Relaxed structures: MnCo2

Films of MnCo2 with (0001) faces were cut to different thicknesses. Each has the bulk's composition, and bare surfaces. Indices refer to the conventional cell of the ordered crystal (P-3m1). On the cubic axes of the simpler crystal in which Mn and Co aren't told apart, (0001) is of the type {111}. The in-plane lattice was held at the bulk's, and all atoms relaxed.

MnCo2 (P-3m1), relaxed in WC (SIESTA):
{"group": "P-3m1", "cell": {"a": 2.421, "c": 5.95}, "sites": [["Co", "2d", "1/3", "2/3", 0.6711], ["Mn", "1a", 0, 0, 0]]}

The (0001) surface of MnCo2 (P-3m1), 5.9 Å film, relaxed in LDA (GPAW) (doubtful):
3
Lattice="2.3977 0 0 -1.1988 2.0764 0 0 0 16.8729" pbc="T T F"
Co 0 1.384 6.548
Mn 0 0 8.436
Co 1.199 0.692 10.325

The (0001) surface of MnCo2 (P-3m1), 5.9 Å film, relaxed in WC (SIESTA) (doubtful):
3
Lattice="2.4214 0 0 -1.2107 2.097 0 0 0 16.8729" pbc="T T F"
Co 0 1.398 6.533
Mn 0 0 8.436
Co 1.211 0.699 10.34

The (0001) surface of MnCo2 (P-3m1), 11.8 Å film, relaxed in LDA (GPAW) (doubtful):
6
Lattice="2.3977 0 0 -1.1988 2.0764 0 0 0 22.7519" pbc="T T F"
Co 0 1.384 6.543
Mn 0 0 8.424
Co 1.199 0.692 10.369
Co 0 1.384 12.383
Mn 0 0 14.327
Co 1.199 0.692 16.209

The (0001) surface of MnCo2 (P-3m1), 11.8 Å film, relaxed in WC (SIESTA) (doubtful):
6
Lattice="2.4214 0 0 -1.2107 2.097 0 0 0 22.7519" pbc="T T F"
Co 0 1.398 6.5
Mn 0 0 8.397
Co 1.211 0.699 10.358
Co 0 1.398 12.393
Mn 0 0 14.355
Co 1.211 0.699 16.252

The (0001) surface of MnCo2 (P-3m1), 17.6 Å film, relaxed in LDA (GPAW) (doubtful):
9
Lattice="2.3977 0 0 -1.1988 2.0764 0 0 0 28.6308" pbc="T T F"
Co 0 1.384 6.537
Mn 0 0 8.418
Co 1.199 0.692 10.362
Co 0 1.384 12.377
Mn 0 0 14.315
Co 1.199 0.692 16.254
Co 0 1.384 18.269
Mn 0 0 20.213
Co 1.199 0.692 22.094

The (0001) surface of MnCo2 (P-3m1), 17.6 Å film, relaxed in WC (SIESTA) (doubtful):
9
Lattice="2.4214 0 0 -1.2107 2.097 0 0 0 28.6308" pbc="T T F"
Co 0 1.398 6.463
Mn 0 0 8.36
Co 1.211 0.699 10.321
Co 0 1.398 12.358
Mn 0 0 14.315
Co 1.211 0.699 16.273
Co 0 1.398 18.31
Mn 0 0 20.27
Co 1.211 0.699 22.168
